Sc4Ge2N (I4/mmm)

The starting structure is a calculated one from the Alexandria database (agm001075173).

r2SCAN: meta-GGA DFT (VASP), gave the structure
HSE06: hybrid DFT (VASP), at the r2SCAN geometry
PBEsol: plane-wave DFT (VASP), relaxed for itself
PET-OMat-S: machine-learned potential, relaxed for itself

Computing times, on virtual CPUs of a shared Intel Xeon server
Method | k-points | One run
r2SCAN (VASP) | 8×8×8 | 81 s on 6 CPUs
PBEsol (VASP) | 8×8×8 | 1.8 min on 2 CPUs
MVS (VASP) | 8×8×8 | 9.3 min on 1 CPU
HSE06 (VASP) | 8×8×8 | 70 min on 16 CPUs
PET-OMat-S | n/a | under 1 s on 1 CPU
One run is the wall time to compute the 7-atom cell from scratch, at fixed geometry with those k-points, plus any analysis of its bands, orbitals and charges, which differs between methods. HSE06 (VASP) takes its exact exchange from every second k-point along each axis.

HSE06 tends to make a metal's bands too wide and its moments too large, so a GGA is often nearer to measurement. The density of states is a broadened average over interpolated bands, and can be 20% or more from the value at the Fermi level itself.

data_Sc4Ge2N
_symmetry_space_group_name_H-M 'I4/mmm'
_symmetry_Int_Tables_number 139
_cell_length_a 4.249
_cell_length_b 4.249
_cell_length_c 14.238
_cell_angle_alpha 90
_cell_angle_beta 90
_cell_angle_gamma 90
loop_
_atom_site_label
_atom_site_fract_x
_atom_site_fract_y
_atom_site_fract_z
N1 0 0 0
Sc1 0 0.5 0
Sc2 0 0 0.1643
Ge1 0 0 0.3593

Method | Formation energy (eV/atom) | Volume per atom (Å³) | Bulk modulus (GPa) | Density of states at E_F (states/eV per atom)
r2SCAN | −1.237 | 18.36 | n/a | 0.84
HSE06 | n/a | n/a | n/a | 0.63
PBEsol | −1.179 | 17.88 | n/a | 0.83
PET-OMat-S | −1.108 | 18.55 | 95 | n/a

It has no band gap in r2SCAN, and the states at the Fermi level are mainly Sc d. It has none in HSE06 either.

At 0 K, PET-OMat-S finds no imaginary vibration in a supercell of 28 atoms.